Relaxed structures: Ba6RhSb2

One point defect at a time was put into Ba6RhSb2: Sb vacancy; Rh-on-Sb antisite; Ba vacancy (12-fold site). The perfect cell has 27 atoms. Its lattice was held, and the atoms relaxed.

Ba6RhSb2 (P31m), relaxed in PBEsol:
{"group": "P31m", "cell": {"a": 8.908, "c": 4.816}, "sites": [["Ba", "3c", 0, 0.4143, 0.9998], ["Ba", "3c", 0, 0.7644, 0.5003], ["Rh", "1a", 0, 0, 0.0008], ["Sb", "2b", "1/3", "2/3", 0.4994]]}

A neutral Sb vacancy in Ba6RhSb2 (P31m), 27-atom cell, relaxed in PBEsol:
{"group": "R3", "cell": {"a": 15.43, "c": 14.449}, "sites": [["Ba", "9b", 0.0557, 0.1932, 0.6687], ["Ba", "9b", 0.0609, 0.1996, 0.3352], ["Ba", "9b", 0.0637, 0.205, 0.9957], ["Ba", "9b", 0.1567, 0.7434, 0.1676], ["Ba", "9b", 0.1587, 0.7455, 0.5045], ["Ba", "9b", 0.1602, 0.7492, 0.8277], ["Rh", "9b", 0.0085, 0.6713, 0.9991], ["Sb", "3a", 0, 0, 0.4988], ["Sb", "3a", 0, 0, 0.8383], ["Sb", "9b", 0.0032, 0.3354, 0.1668]]}

A neutral Rh-on-Sb antisite in Ba6RhSb2 (P31m), 27-atom cell, relaxed in PBEsol:
{"group": "R3", "cell": {"a": 15.43, "c": 14.449}, "sites": [["Ba", "9b", 0.0505, 0.1802, 0.3272], ["Ba", "9b", 0.0603, 0.1885, 0.0042], ["Ba", "9b", 0.0644, 0.2047, 0.6676], ["Ba", "9b", 0.1578, 0.7447, 0.1715], ["Ba", "9b", 0.1609, 0.7474, 0.4921], ["Ba", "9b", 0.1669, 0.7495, 0.8347], ["Rh", "3a", 0, 0, 0.1759], ["Rh", "9b", 0.018, 0.6724, 0.6644], ["Sb", "3a", 0, 0, 0.5081], ["Sb", "3a", 0, 0, 0.8298], ["Sb", "9b", 0.0032, 0.336, 0.167]]}

A neutral Ba vacancy (12-fold site) in Ba6RhSb2 (P31m), 27-atom cell, relaxed in PBEsol:
26
Lattice="-4.4542 -7.7149 4.8162 8.9084 0 4.8162 -4.4542 7.7149 4.8162" pbc="T T T"
Rh 0.439 0 0.259
Ba 1.099 -1.892 2.537
Ba -2.103 0 2.501
Ba 1.099 1.892 2.537
Ba 4.309 0 4.549
Ba -1.949 -3.221 4.824
Rh -0.446 0 4.794
Ba -1.949 3.221 4.824
Ba 1.112 -1.788 7.021
Ba 1.112 1.788 7.021
Sb 4.452 -2.604 7.145
Ba -2.22 0 7.14
Sb 4.452 2.604 7.145
Sb -0.026 -4.976 7.248
Sb -0.026 4.976 7.248
Sb -4.572 -2.533 7.255
Sb -4.572 2.533 7.255
Rh 0.418 0 9.423
Ba 2.557 -4.419 9.62
Ba 3.555 0 9.597
Ba 2.557 4.419 9.62
Ba -1.834 -2.907 9.678
Ba -1.834 2.907 9.678
Ba -5.184 0 9.782
Ba 0.829 -1.756 12.158
Ba 0.829 1.756 12.158
